LaPt4ZnGa2 (R-3m)

This crystal was modelled from LaPt4CuAl2 (R-3m) by replacing Al by Ga, then replacing Cu by Zn.

The geometry is from r2SCAN (VASP, 500 eV cutoff) under symmetry constraints. Values from PBEsol (VASP), the machine-learned potential PET-OMat-S and vdW-DF2 (VASP) follow a separate relaxation.

Computing times, on virtual CPUs of a shared Intel Xeon server
Method | k-points | One run
r2SCAN (VASP) | 9×9×9 | 3.8 min on 16 CPUs
PBEsol (VASP) | 9×9×9 | 2.4 min on 4 CPUs
vdW-DF2 (VASP) | 9×9×9 | 4 min on 4 CPUs
PET-OMat-S | n/a | under 1 s on 1 CPU
One run is the wall time to compute the 8-atom cell from scratch, at fixed geometry with those k-points, plus any analysis of its bands, orbitals and charges, which differs between methods.

vdW-DF2 is the second nonlocal van der Waals functional, made for molecules. The density of states is a broadened average over interpolated bands, and can be 20% or more from the value at the Fermi level itself.

The crystal is trigonal (R-3m). Its primitive cell in extended XYZ format, in Å:
8
Lattice="2.1313 -3.7084 -0.0075 4.2773 -0.0084 -0.0075 -2.1205 1.2299 8.9655" pbc="T T T"
Ga 0.011 -0.007 6.444
Ga 4.277 -2.48 2.507
Zn 2.144 -1.244 4.475
La 0 0 0
Pt 0.006 -0.004 3.644
Pt 4.282 -2.483 5.306
Pt 2.14 -1.241 1.937
Pt 2.148 -1.246 7.014

Formation energy (eV/atom): r2SCAN gives −0.868, PBEsol gives −0.773, PET-OMat-S gives −0.789, vdW-DF2 gives −0.751
Volume per atom (Å³): r2SCAN gives 17.75, PBEsol gives 17.34, PET-OMat-S gives 18.10, vdW-DF2 gives 19.96
Bulk modulus (GPa): PET-OMat-S gives 125
Density of states at E_F (states/eV per atom): r2SCAN gives 0.35, PBEsol gives 0.37, vdW-DF2 gives 0.39

It has no band gap in r2SCAN.

At 0 K, PET-OMat-S finds no imaginary vibration in a supercell of 32 atoms.